SnGeS2 (Cc)

This crystal was derived from SnGeS2 (Pmn21; itself made from SnS by substitution) by rearranging the Ge and Sn atoms into a pattern of space group Cc.

How was it computed?
VASP relaxed the cell in rev-vdW-DF2, with PBE PAW potentials (S, Ge_d, Sn_d), a 500 eV cutoff, Gaussian smearing of 0.02 eV. That geometry also served for the hybrid HSE06 (VASP) and r2SCAN+rVV10 (VASP).

Computing times, on virtual CPUs of a shared server
Method | k-points | One run
rev-vdW-DF2 (VASP) | 5×5×3 | 3.2 min on 8 CPUs
r2SCAN+rVV10 (VASP) | 5×5×3 | 5.9 min on 2 CPUs
HSE06 (VASP) | 3×3×2 | 8.3 min on 16 CPUs
One run is the wall time to compute the 16-atom cell from scratch, at fixed geometry with those k-points, plus any analysis of its bands, orbitals and charges, which differs between methods.

The formation energy's elemental references include the S8 molecule.

Where are the atoms?
The crystal is monoclinic (Cc). Its primitive cell in POSCAR format:
SnGeS2
1.0
-4.2982 -3.8757 -0.0272
-4.2982 3.8757 0.0272
0 -0.0763 -10.9899
S Ge Sn
8 4 4
Direct
0.9953 0.9763 0.6035
0.4741 0.5015 0.5965
0.2405 0.7578 0.9035
0.7641 0.2368 0.896
0.479 0.9962 0.4035
0 0.4727 0.396
0.7353 0.7626 0.0965
0.2605 0.2414 0.1035
0.8144 0.8117 0.8789
0.3074 0.8164 0.1199
0.4203 0.9293 0.6199
0.425 0.4224 0.3789
0.3032 0.2865 0.8648
0.7909 0.303 0.1369
0.9338 0.4458 0.6369
0.9502 0.9335 0.3648

What does the calculation predict?
Method | Band gap (eV) | Formation energy (eV/atom) | Volume per atom (Å³) | Harmonic-mean electron mass (m_e)
rev-vdW-DF2 | 1.06 | −0.495 | 22.88 | 0.249
HSE06 | 1.55 | n/a | n/a | n/a
r2SCAN+rVV10 | 1.20 | n/a | n/a | 0.245

In rev-vdW-DF2 the gap is indirect; the valence edge is mainly S p; the conduction edge is mainly Sn p and Ge p. Local-orbital vdW-DF-C09 in the program SIESTA disagrees on the formation energy, giving −0.654 eV/atom.